Crystal record: TiNiSi (Pnma)

The starting structure is Materials Project mp-510409.

Method
VASP relaxed the atoms and the lattice in PBE, with PBE PAW potentials (Si, Ti_pv, Ni_pv), a 520 eV cutoff, Gaussian smearing of 0.1 eV and 4×7×4 k-points along the computed cell's own vectors. The spins are collinear and spin–orbit coupling is left out, so no moment has an orbital part. An atom's moment is the part within a sphere round it, so the atoms' moments needn't add up to the cell's.

Computing times, on virtual CPUs of a shared Intel Xeon server
Method | k-points | Work | Runs | Total CPU time
PBE (VASP) | 4×7×4 | 1 cell of 12 atoms, relaxed | 6 | 4.1 h
A total includes any relaxation, mostly from another method's geometry, and further runs for band edges, spin states, other properties or references, whose cells and meshes can differ.

The PBE formation energy is against the pure elements, each relaxed by the same method, and has no fitted corrections. In a test on known compounds, such values lay typically 0.05 eV per atom from measured enthalpies, and over 0.18 in one case of ten. It doesn't show whether the crystal is stable against other compounds.

Structure
The crystal is orthorhombic, Pnma (No. 62), with a = 6.147 Å, b = 3.662 Å, c = 7.020 Å. These and the sites are of the conventional cell, and the computed one has 12 atoms.

Element | Site | Position | Spin moment in PBE (μB)
Si | 4c | 0.2342, 3/4, 0.3780 | 0.00
Ti | 4c | 0.0229, 1/4, 0.1810 | 0.00
Ni | 4c | 0.1415, 1/4, 0.5602 | 0.00

Results
Net spin moment of the 12-atom cell: PBE gives 0.00 μB
Formation energy: PBE gives −0.845 eV/atom
Volume: PBE gives 13.17 Å³ per atom

In PBE the state given has no atom with a moment of 0.1 μB or more, and no gap or one of under 0.1 eV. Its spins started with sizes of 1.5 μB on Ni. The crystal was first relaxed from a start with parallel spins, and two other patterns of signs were then tried at that geometry. Both ended with much the same moments as the first. An order that wasn't tried may lie lower. The relaxation kept the symmetry of the atoms and their starting spins. Any distortions of under 0.02 Å were then averaged out.

Experiment
The measured lattice constant a is 6.1484 Å (Shoemaker and Shoemaker, 1965), while PBE gives 6.147 Å. The measured lattice constant b is 3.6698 Å (Shoemaker and Shoemaker, 1965), while PBE gives 3.662 Å. The measured lattice constant c is 7.0173 Å (Shoemaker and Shoemaker, 1965), while PBE gives 7.020 Å.